Relaxed structures: TiO

The outermost plane of Ti on both faces of a (11-20) film of TiO was replaced by Si, Co or Sn. The film has 12 atoms in its cell. They relaxed, at the in-plane lattice that an earlier step gave it.

A (11-20) film of TiO, about 8 Å thick, relaxed in PBEsol (GPAW):
12
Lattice="2.7959 0 0 0 4.8326 0 0 0 19.9778" pbc="T T F"
O 1.398 2.504 6.586
Ti 0 3.913 6.585
O 1.398 0.015 7.866
Ti 0 1.637 7.854
O 1.398 2.405 9.303
Ti 0 4.022 9.291
Ti 0 1.606 10.687
O 1.398 4.822 10.675
O 1.398 2.432 12.111
Ti 0 4.054 12.124
O 1.398 0.088 13.392
Ti 0 1.497 13.392

A (11-20) film of TiO, about 8 Å thick, with Si for the outermost Ti, relaxed in PBEsol (GPAW):
12
Lattice="2.7959 0 0 0 4.8326 0 0 0 19.7838" pbc="T T F"
Si 0 3.64 6.288
O 1.398 2.38 6.376
Ti 0 1.64 7.826
O 1.398 0.201 7.968
Ti 0 4.128 9.145
O 1.398 2.508 9.191
O 1.398 0.092 10.593
Ti 0 1.711 10.639
O 1.398 2.618 11.816
Ti 0 4.056 11.958
O 1.398 4.797 13.408
Si 0 1.224 13.496

A (11-20) film of TiO, about 8 Å thick, with Co for the outermost Ti, spin-polarized, relaxed in PBEsol (GPAW):
12
Lattice="2.7959 0 0 0 4.8326 0 0 0 19.7838" pbc="T T F"
O 1.398 2.42 6.49
Co 0 3.815 6.748
Ti 0 1.63 7.692
O 1.398 0.102 7.874
O 1.398 2.443 9.198
Ti 0 4.087 9.187
O 1.398 0.026 10.585
Ti 0 1.671 10.597
O 1.398 2.518 11.91
Ti 0 4.047 12.092
Co 0 1.399 13.036
O 1.398 0.004 13.294

A (11-20) film of TiO, about 8 Å thick, with Sn for the outermost Ti, relaxed in PBEsol (GPAW):
12
Lattice="2.7959 0 0 0 4.8326 0 0 0 19.7838" pbc="T T F"
Sn 0 3.517 4.883
O 1.398 2.386 6.494
Ti 0 1.662 7.704
O 1.398 0.186 7.976
O 1.398 2.547 9.152
Ti 0 4.199 9.182
O 1.398 0.131 10.632
Ti 0 1.783 10.602
O 1.398 2.603 11.808
Ti 0 4.079 12.079
O 1.398 4.803 13.29
Sn 0 1.101 14.901
